Relaxed structures: SiGe

The amount of Pb in SiGe was varied, by putting it in place of one Ge atom (site 2 of 3) in cells of 48 and 12 atoms. In each cell the atoms and the lattice relaxed.

SiGe (P-3m1), relaxed in PBE (VASP):
{"group": "P-3m1", "cell": {"a": 3.942, "c": 19.53}, "sites": [["Ge", "2d", "1/3", "2/3", 0.1888], ["Ge", "2d", "1/3", "2/3", 0.6445], ["Ge", "2d", "1/3", "2/3", 0.9773], ["Si", "2d", "1/3", "2/3", 0.3135], ["Si", "2d", "1/3", "2/3", 0.5194], ["Si", "2d", "1/3", "2/3", 0.853]]}

SiGe (P-3m1), relaxed in WC (Quantum ESPRESSO):
{"group": "P-3m1", "cell": {"a": 3.904, "c": 19.352}, "sites": [["Ge", "2d", "1/3", "2/3", 0.1888], ["Ge", "2d", "1/3", "2/3", 0.6446], ["Ge", "2d", "1/3", "2/3", 0.9774], ["Si", "2d", "1/3", "2/3", 0.3134], ["Si", "2d", "1/3", "2/3", 0.5196], ["Si", "2d", "1/3", "2/3", 0.8531]]}

Pb substituting for Ge (site 2 of 3) in SiGe (P-3m1), 4.17% Pb, relaxed in PBE (VASP):
{"group": "P3m1", "cell": {"a": 7.923, "c": 19.613}, "sites": [["Ge", "1a", 0, 0, 0.6443], ["Ge", "1a", 0, 0, 0.978], ["Ge", "1c", "2/3", "1/3", 0.0219], ["Ge", "1c", "2/3", "1/3", 0.3555], ["Ge", "1c", "2/3", "1/3", 0.8102], ["Ge", "3d", 0.0008, 0.5004, 0.1885], ["Ge", "3d", 0.1662, 0.3324, 0.8108], ["Ge", "3d", 0.1684, 0.3369, 0.0203], ["Ge", "3d", 0.1686, 0.3372, 0.358], ["Ge", "3d", 0.5001, 0.0001, 0.6453], ["Ge", "3d", 0.5007, 0.0014, 0.9751], ["Pb", "1a", 0, 0, 0.1903], ["Si", "1a", 0, 0, 0.3236], ["Si", "1a", 0, 0, 0.5194], ["Si", "1a", 0, 0, 0.8535], ["Si", "1c", "2/3", "1/3", 0.1464], ["Si", "1c", "2/3", "1/3", 0.481], ["Si", "1c", "2/3", "1/3", 0.6864], ["Si", "3d", 0.0004, 0.5002, 0.3137], ["Si", "3d", 0.1663, 0.3326, 0.6865], ["Si", "3d", 0.1678, 0.3356, 0.4825], ["Si", "3d", 0.1757, 0.3513, 0.1435], ["Si", "3d", 0.5002, 0.0004, 0.8515], ["Si", "3d", 0.5003, 0.0006, 0.5208]]}

Pb substituting for Ge (site 2 of 3) in SiGe (P-3m1), 4.17% Pb, relaxed in LDA (CP2K):
{"group": "P3m1", "cell": {"a": 7.755, "c": 19.218}, "sites": [["Ge", "1a", 0, 0, 0.6445], ["Ge", "1a", 0, 0, 0.9783], ["Ge", "1c", "2/3", "1/3", 0.0216], ["Ge", "1c", "2/3", "1/3", 0.3552], ["Ge", "1c", "2/3", "1/3", 0.8107], ["Ge", "3d", 0.0006, 0.5003, 0.1883], ["Ge", "3d", 0.1663, 0.3325, 0.8112], ["Ge", "3d", 0.1682, 0.3363, 0.0201], ["Ge", "3d", 0.1684, 0.3368, 0.3574], ["Ge", "3d", 0.5001, 0.0001, 0.6455], ["Ge", "3d", 0.5006, 0.0011, 0.9758], ["Pb", "1a", 0, 0, 0.1897], ["Si", "1a", 0, 0, 0.3222], ["Si", "1a", 0, 0, 0.5197], ["Si", "1a", 0, 0, 0.8538], ["Si", "1c", "2/3", "1/3", 0.1461], ["Si", "1c", "2/3", "1/3", 0.4806], ["Si", "1c", "2/3", "1/3", 0.6868], ["Si", "3d", 0.0003, 0.5002, 0.3133], ["Si", "3d", 0.1663, 0.3327, 0.6868], ["Si", "3d", 0.1677, 0.3354, 0.4819], ["Si", "3d", 0.1749, 0.3497, 0.1435], ["Si", "3d", 0.5002, 0.0004, 0.8521], ["Si", "3d", 0.5003, 0.0006, 0.521]]}

Pb substituting for Ge (site 2 of 3) in SiGe (P-3m1), 16.7% Pb, relaxed in PBE (VASP):
12
Lattice="4.0087 0 0 -2.0043 3.4716 0 0 0 20.0052" pbc="T T T"
Ge 2.004 1.157 0.259
Si 2.004 1.157 2.667
Pb 0 2.314 3.84
Si 0 2.314 6.531
Ge 2.004 1.157 7.312
Si 2.004 1.157 9.763
Si 0 2.314 10.484
Ge 0 2.314 12.931
Si 2.004 1.157 13.723
Ge 2.004 1.157 16.165
Si 0 2.314 16.962
Ge 0 2.314 19.395

Pb substituting for Ge (site 2 of 3) in SiGe (P-3m1), 16.7% Pb, relaxed in WC (Quantum ESPRESSO):
12
Lattice="3.9579 0 0 -1.9789 3.4276 0 0 0 19.8789" pbc="T T T"
Ge 1.979 1.143 0.24
Si 1.979 1.143 2.619
Pb 0 2.285 3.844
Si 0 2.285 6.512
Ge 1.979 1.143 7.283
Si 1.979 1.143 9.707
Si 0 2.285 10.425
Ge 0 2.285 12.848
Si 1.979 1.143 13.635
Ge 1.979 1.143 16.056
Si 0 2.285 16.849
Ge 0 2.285 19.255

Pb substituting for Ge (site 2 of 3) in SiGe (P-3m1), 16.7% Pb, relaxed in LDA (CP2K):
12
Lattice="3.9235 0 0 -1.9617 3.3978 0 0 0 19.4914" pbc="T T T"
Ge 1.962 1.133 0.274
Si 1.962 1.133 2.639
Pb 0 2.265 3.714
Si 0 2.265 6.315
Ge 1.962 1.133 7.085
Si 1.962 1.133 9.484
Si 0 2.265 10.207
Ge 0 2.265 12.603
Si 1.962 1.133 13.378
Ge 1.962 1.133 15.768
Si 0 2.265 16.548
Ge 0 2.265 18.933
